Cubic HfZrRuCo from first principles

The starting structure is a calculated one from the Alexandria database (agm001314666).

The geometry is from r2SCAN (our DFT code, 500 eV cutoff) under symmetry constraints. Values from the hybrid HSE06 (our DFT code) and PBEsol (our DFT code) follow a separate relaxation.

Computing times, on virtual CPUs of a shared Intel Xeon server
Method | k-points | One run
r2SCAN (our DFT code) | 11×11×11 | 3 min on 1 CPU
PBEsol (our DFT code) | 11×11×11 | 87 s on 1 CPU
MS0 (VASP) | 11×11×11 | not given
r2SCAN+rVV10 (our DFT code) | 11×11×11 | 94 s on 1 CPU
HSE06 (our DFT code) | 9×9×9 | 1.8 min on 8 CPUs
PBEsol+DMFT (w2dynamics) | 16×16×16 | not given
One run is the wall time to compute the 4-atom cell from scratch, at fixed geometry with those k-points, plus any analysis of its bands, orbitals and charges, which differs between methods. DMFT's k-points and times are for primitive cells, which can have fewer atoms, and one run covers its bands and all the iterations of its loop.

r2SCAN tends to overstate a metal's moments. HSE06 tends to make a metal's bands too wide and its moments too large, so a GGA is often nearer to measurement. The density of states is a broadened average over interpolated bands, and can be 20% or more from the value at the Fermi level itself. Bulk HfZrRuCo was computed with parallel spins. At its relaxed geometry under PBEsol, the lower of two antiparallel starts ends about 15 meV per magnetic atom higher, and no other order was tried. That test may not hold for r2SCAN, which finds much larger moments.

data_HfZrRuCo
_symmetry_space_group_name_H-M 'F-43m'
_symmetry_Int_Tables_number 216
_cell_length_a 6.448
_cell_length_b 6.448
_cell_length_c 6.448
_cell_angle_alpha 90
_cell_angle_beta 90
_cell_angle_gamma 90
loop_
_atom_site_label
_atom_site_fract_x
_atom_site_fract_y
_atom_site_fract_z
Co1 0.25 0.25 0.25
Zr1 0 0 0.5
Ru1 0.25 0.25 0.75
Hf1 0 0 0

At 0 K, PBEsol finds no imaginary vibration at the zone centre.

Property | r2SCAN | HSE06 | PBEsol
Formation energy (eV/atom) | −0.556 | −0.715 | −0.487
Spin moment per atom (μB) | 0.27 | 0.27 | 0.22
Volume per atom (Å³) | 16.75 | 16.94 | 16.14
Bulk modulus (GPa) | 168 | 166 | 179
Density of states at E_F (states/eV per atom) | 0.41 | 0.30 | 0.64
Shear modulus (GPa) | 77 | 86 | 67

It has no band gap in r2SCAN. It has none in HSE06 either. Local-orbital PBEsol in the program CP2K has no result, as it failed a test of convergence. RPA@PBEsol in the program VASP has no result, as its orbitals don't keep the cell's spin state. Dynamical mean-field theory (PBEsol+DMFT in w2dynamics; U = 7.3 eV and J = 0.88 eV on Co d; U = 4.7 eV and J = 0.62 eV on Ru d) describes the paramagnet at 600 K. Such results depend on U and J. The paramagnet is a metal whose quasiparticles are damped, so its mass enhancement is rough. It has a mass enhancement of 1.9 and no large unscreened d moment.